Crystal record: Cs2Mn3O4 (C2/c)

The starting structure is that of Rb2Zn3O4 (C2/c), with Zn replaced by Mn, and Rb replaced by Cs.

VASP relaxed the atoms and the lattice in PBE+U, with PBE PAW potentials (O, Mn_pv, Cs_sv), a 520 eV cutoff, Gaussian smearing of 0.05 eV, U = 3.9 eV on Mn d and 4×4×4 k-points along the computed cell's own vectors. r2SCAN was run once at that geometry, with no U, from the same starting spins. The spins are collinear and spin–orbit coupling is left out, so no moment has an orbital part. An atom's moment is the part within a sphere round it, so the atoms' moments needn't add up to the cell's. In a test, such moments on V to Ni lay typically 0.2 to 0.4 μB from measured ordered moments. In a test, a search of spin orders like the one below ended with antiparallel spins for three in four known antiferromagnets, and with parallel ones for seven in eight ferromagnets.

Computing times, on virtual CPUs of a shared Intel Xeon server
Method | k-points | Work | Runs | Total CPU time
PBE+U (VASP) | 4×4×4 | 1 cell of 18 atoms, relaxed | 9 | 4.5 h
r2SCAN (VASP) | 4×4×4 | 1 cell of 18 atoms, fixed geometry | 1 | 83 min
A total includes any relaxation, mostly from another method's geometry, and further runs for band edges, spin states, other properties or references, whose cells and meshes can differ.

The PBE+U formation energy is against the pure elements, each relaxed by the same method but with no U on Mn. It includes the fitted corrections of Wang et al. (2021) that the Materials Project uses: −0.687 eV for each O and −1.668 eV for each Mn. In a test on known compounds, such values lay typically 0.05 eV per atom from measured enthalpies, and over 0.18 in one case of ten. It doesn't show whether the crystal is stable against other compounds.

Net spin moment of the 18-atom cell: PBE+U gives 0.00 μB, r2SCAN gives 0.00 μB
Formation energy: PBE+U gives −1.769 eV/atom
Volume: PBE+U gives 18.79 Å³ per atom

In PBE+U the state given has antiparallel spins that cancel, and a gap at the computed k-points. Its spins started with sizes of 5 μB on Mn. The crystal was first relaxed from a start with parallel spins, and two other patterns of signs were then tried at that geometry. The lower lay 72 meV per atom of Mn below the first state, so it was relaxed in its turn and is the one given. The first had parallel spins, with a net moment of 30.00 μB for this cell. An order that wasn't tried may lie lower. The relaxation kept the symmetry of the atoms and their starting spins. Any distortions of under 0.02 Å were then averaged out.

The crystal is monoclinic (C2/c). Its 18-atom cell in JSON:
{"lattice_angstrom": [[8.1555, -3.5073, 0.0357], [8.1555, 3.5073, 0.0357], [-1.2008, 0.0, 5.9079]], "species": ["O", "O", "O", "O", "O", "O", "O", "O", "Mn", "Mn", "Mn", "Mn", "Mn", "Mn", "Cs", "Cs", "Cs", "Cs"], "fractional": [[0.1365, 0.3754, 0.2094], [0.6246, 0.8635, 0.2906], [0.8635, 0.6246, 0.7906], [0.3754, 0.1365, 0.7094], [0.5743, 0.2895, 0.4581], [0.7105, 0.4257, 0.0419], [0.2895, 0.5743, 0.9581], [0.4257, 0.7105, 0.5419], [0.8126, 0.5821, 0.0887], [0.4179, 0.1874, 0.4113], [0.483, 0.517, 0.25], [0.517, 0.483, 0.75], [0.1874, 0.4179, 0.9113], [0.5821, 0.8126, 0.5887], [0.258, 0.971, 0.0049], [0.029, 0.742, 0.4951], [0.742, 0.029, 0.9951], [0.971, 0.258, 0.5049]]}

Spin moments in μB, in the same order of atoms:
PBE+U: 0.02 0.02 −0.02 −0.02 0.03 0.03 −0.03 −0.03 4.52 4.52 4.52 −4.52 −4.52 −4.52 0.00 0.00 0.00 0.00
r2SCAN: 0.03 0.03 −0.03 −0.03 0.05 0.05 −0.05 −0.05 4.38 4.38 4.39 −4.39 −4.38 −4.38 0.00 0.00 0.00 0.00